Relaxed structures: GeS2O8

One point defect at a time was put into GeS2O8: S vacancy; Li interstitial. The perfect cell has 33 atoms. Its lattice was held, and the atoms relaxed.

GeS2O8 (C2/m), relaxed in rVV10:
{"group": "C2/m", "cell": {"a": 9.194, "b": 6.864, "c": 4.518, "beta": 98.24}, "sites": [["Ge", "2a", 0, 0, 0], ["O", "4i", 0.1447, 0.5, 0.2465], ["O", "4i", 0.1697, 0, 0.3182], ["O", "8j", 0.1128, 0.1717, 0.7811], ["S", "4i", 0.2, 0, 0.6577]]}

A neutral Li interstitial in GeS2O8 (C2/m), 33-atom cell, spin-polarized, relaxed in r2SCAN+D3(BJ):
34
Lattice="0 -6.7859 0 4.0598 3.3929 4.3793 -9.7889 0 4.4723" pbc="T T T"
Ge -0.005 0 0.027
O -1.148 -5.63 0.954
O -1.148 -1.156 0.954
O -3.178 -3.393 1.492
S -2.044 0 1.48
S 1.527 0 2.791
S -3.131 -3.393 2.964
O 2.724 -3.393 3.001
O -2.004 0 2.958
O -6.586 -3.393 3.17
O 0.796 -1.179 3.327
O 0.796 1.179 3.327
O -6.498 0 3.412
O -4.035 -4.55 3.494
O -1.814 -3.393 3.474
O -4.035 -2.236 3.494
Ge -5.177 -3.393 4.401
Ge -0.58 0 4.415
O -6.28 -4.547 5.446
O 0.692 -3.393 5.364
O -6.28 -2.239 5.446
O -1.917 -1.177 5.501
O -1.917 1.177 5.501
O -8.494 -3.393 5.551
Li -5.987 0 5.612
O -8.396 0 5.736
O -4.063 0 5.741
O -3.823 -3.393 5.828
S -7.16 -3.393 6.003
S -2.662 0 6.039
S -3.778 -3.393 7.304
O -6.84 0 7.474
O -4.629 -2.235 7.841
O -4.629 2.235 7.841

A neutral Li interstitial in GeS2O8 (C2/m), 33-atom cell, spin-polarized, relaxed in rVV10:
34
Lattice="0 -6.8637 0 4.0111 3.4319 4.4156 -9.7782 0 4.6081" pbc="T T T"
Ge 0.004 0 0.034
O -1.165 -5.685 0.982
O -1.165 -1.179 0.982
S -2.09 0 1.501
O -3.102 -3.432 1.554
S 1.553 0 2.848
O 2.63 -3.432 3.017
O -2.083 0 3.003
S -3.091 -3.432 3.051
O -6.654 -3.432 3.253
O 0.799 -1.201 3.373
O 0.799 1.201 3.373
O -6.426 0 3.546
O -4.023 -4.612 3.571
O -1.763 -3.432 3.587
O -4.023 -2.252 3.571
Ge -5.2 -3.432 4.493
Ge -0.602 0 4.489
O 0.587 -3.432 5.393
O -6.319 -4.607 5.571
O -6.319 -2.257 5.571
O -1.965 -1.2 5.604
O -1.965 1.2 5.604
O -8.572 -3.432 5.66
Li -6.057 0 5.707
O -4.145 0 5.794
O -8.329 0 5.893
O -3.786 -3.432 5.952
S -7.224 -3.432 6.131
S -2.733 0 6.128
S -3.769 -3.432 7.448
O -6.787 0 7.68
O -4.641 -2.251 7.988
O -4.641 2.251 7.988
